Relaxed structures: NbSe2

Biaxial strain was applied to NbSe2 in the (0001) plane. Positive strain is tensile. The atoms and the rest of the lattice relaxed, so that the only stress is the imposed one.

NbSe2 (P63/mmc), relaxed in r2SCAN+rVV10 (VASP):
{"group": "P6_3/mmc", "cell": {"a": 3.476, "c": 13.008}, "sites": [["Nb", "2c", "1/3", "2/3", 0.25], ["Se", "4f", "1/3", "2/3", 0.6216]]}

NbSe2 (P63/mmc), +1.5% biaxial strain in the (0001) plane, relaxed in r2SCAN+D3(BJ) (our DFT code):
{"group": "P6_3/mmc", "cell": {"a": 3.51, "c": 12.811}, "sites": [["Nb", "2c", "1/3", "2/3", 0.25], ["Se", "4f", "1/3", "2/3", 0.6216]]}

NbSe2 (P63/mmc), +1.5% biaxial strain in the (0001) plane, relaxed in rVV10 (our DFT code):
{"group": "P6_3/mmc", "cell": {"a": 3.559, "c": 12.874}, "sites": [["Nb", "2c", "1/3", "2/3", 0.25], ["Se", "4f", "1/3", "2/3", 0.6199]]}

NbSe2 (P63/mmc), +1.5% biaxial strain in the (0001) plane, relaxed in r2SCAN+rVV10 (VASP):
{"group": "P6_3/mmc", "cell": {"a": 3.528, "c": 12.904}, "sites": [["Nb", "2c", "1/3", "2/3", 0.25], ["Se", "4f", "1/3", "2/3", 0.6219]]}

NbSe2 (P63/mmc), +1.5% biaxial strain in the (0001) plane, relaxed in HSE06+D3(BJ) (our DFT code):
{"group": "P6_3/mmc", "cell": {"a": 3.438, "c": 12.316}, "sites": [["Nb", "2c", "1/3", "2/3", 0.25], ["Se", "4f", "1/3", "2/3", 0.6164]]}

NbSe2 (P63/mmc), +1.5% biaxial strain in the (0001) plane, relaxed in LDA (SIESTA):
{"group": "P6_3/mmc", "cell": {"a": 3.469, "c": 12.476}, "sites": [["Nb", "2c", "1/3", "2/3", 0.25], ["Se", "4f", "1/3", "2/3", 0.6169]]}

NbSe2 (P63/mmc), +3% biaxial strain in the (0001) plane, relaxed in r2SCAN+D3(BJ) (our DFT code):
{"group": "P6_3/mmc", "cell": {"a": 3.562, "c": 12.709}, "sites": [["Nb", "2c", "1/3", "2/3", 0.25], ["Se", "4f", "1/3", "2/3", 0.6219]]}

NbSe2 (P63/mmc), +3% biaxial strain in the (0001) plane, relaxed in rVV10 (our DFT code):
{"group": "P6_3/mmc", "cell": {"a": 3.612, "c": 12.777}, "sites": [["Nb", "2c", "1/3", "2/3", 0.25], ["Se", "4f", "1/3", "2/3", 0.6203]]}

NbSe2 (P63/mmc), +3% biaxial strain in the (0001) plane, relaxed in r2SCAN+rVV10 (VASP):
{"group": "P6_3/mmc", "cell": {"a": 3.581, "c": 12.788}, "sites": [["Nb", "2c", "1/3", "2/3", 0.25], ["Se", "4f", "1/3", "2/3", 0.6221]]}

NbSe2 (P63/mmc), +3% biaxial strain in the (0001) plane, relaxed in HSE06+D3(BJ) (our DFT code):
{"group": "P6_3/mmc", "cell": {"a": 3.489, "c": 12.248}, "sites": [["Nb", "2c", "1/3", "2/3", 0.25], ["Se", "4f", "1/3", "2/3", 0.617]]}

NbSe2 (P63/mmc), +3% biaxial strain in the (0001) plane, relaxed in LDA (SIESTA):
{"group": "P6_3/mmc", "cell": {"a": 3.521, "c": 12.389}, "sites": [["Nb", "2c", "1/3", "2/3", 0.25], ["Se", "4f", "1/3", "2/3", 0.6174]]}

NbSe2 (P63/mmc), +4.5% biaxial strain in the (0001) plane, relaxed in r2SCAN+D3(BJ) (our DFT code):
{"group": "P6_3/mmc", "cell": {"a": 3.614, "c": 12.615}, "sites": [["Nb", "2c", "1/3", "2/3", 0.25], ["Se", "4f", "1/3", "2/3", 0.6223]]}

NbSe2 (P63/mmc), +4.5% biaxial strain in the (0001) plane, relaxed in rVV10 (our DFT code):
{"group": "P6_3/mmc", "cell": {"a": 3.665, "c": 12.676}, "sites": [["Nb", "2c", "1/3", "2/3", 0.25], ["Se", "4f", "1/3", "2/3", 0.6206]]}

NbSe2 (P63/mmc), +4.5% biaxial strain in the (0001) plane, relaxed in LDA (VASP):
{"group": "P6_3/mmc", "cell": {"a": 3.551, "c": 12.267}, "sites": [["Nb", "2c", "1/3", "2/3", 0.25], ["Se", "4f", "1/3", "2/3", 0.6187]]}

NbSe2 (P63/mmc), +4.5% biaxial strain in the (0001) plane, relaxed in r2SCAN+rVV10 (VASP):
{"group": "P6_3/mmc", "cell": {"a": 3.633, "c": 12.685}, "sites": [["Nb", "2c", "1/3", "2/3", 0.25], ["Se", "4f", "1/3", "2/3", 0.6224]]}

NbSe2 (P63/mmc), +4.5% biaxial strain in the (0001) plane, relaxed in HSE06+D3(BJ) (our DFT code):
{"group": "P6_3/mmc", "cell": {"a": 3.54, "c": 12.179}, "sites": [["Nb", "2c", "1/3", "2/3", 0.25], ["Se", "4f", "1/3", "2/3", 0.6176]]}

NbSe2 (P63/mmc), +4.5% biaxial strain in the (0001) plane, other dimensions held, relaxed in r2SCAN+D3(BJ) (our DFT code):
{"group": "P6_3/mmc", "cell": {"a": 3.614, "c": 12.913}, "sites": [["Nb", "2c", "1/3", "2/3", 0.25], ["Se", "4f", "1/3", "2/3", 0.6248]]}

NbSe2 (P63/mmc), +4.5% biaxial strain in the (0001) plane, other dimensions held, relaxed in rVV10 (our DFT code):
{"group": "P6_3/mmc", "cell": {"a": 3.665, "c": 12.982}, "sites": [["Nb", "2c", "1/3", "2/3", 0.25], ["Se", "4f", "1/3", "2/3", 0.6232]]}

NbSe2 (P63/mmc), +4.5% biaxial strain in the (0001) plane, other dimensions held, relaxed in r2SCAN+rVV10 (VASP):
{"group": "P6_3/mmc", "cell": {"a": 3.633, "c": 13.007}, "sites": [["Nb", "2c", "1/3", "2/3", 0.25], ["Se", "4f", "1/3", "2/3", 0.6252]]}

NbSe2 (P63/mmc), +4.5% biaxial strain in the (0001) plane, other dimensions held, relaxed in HSE06+D3(BJ) (our DFT code):
{"group": "P6_3/mmc", "cell": {"a": 3.54, "c": 12.39}, "sites": [["Nb", "2c", "1/3", "2/3", 0.25], ["Se", "4f", "1/3", "2/3", 0.6194]]}

NbSe2 (P63/mmc), +4.5% biaxial strain in the (0001) plane, other dimensions held, relaxed in LDA (SIESTA):
{"group": "P6_3/mmc", "cell": {"a": 3.572, "c": 12.561}, "sites": [["Nb", "2c", "1/3", "2/3", 0.25], ["Se", "4f", "1/3", "2/3", 0.6202]]}
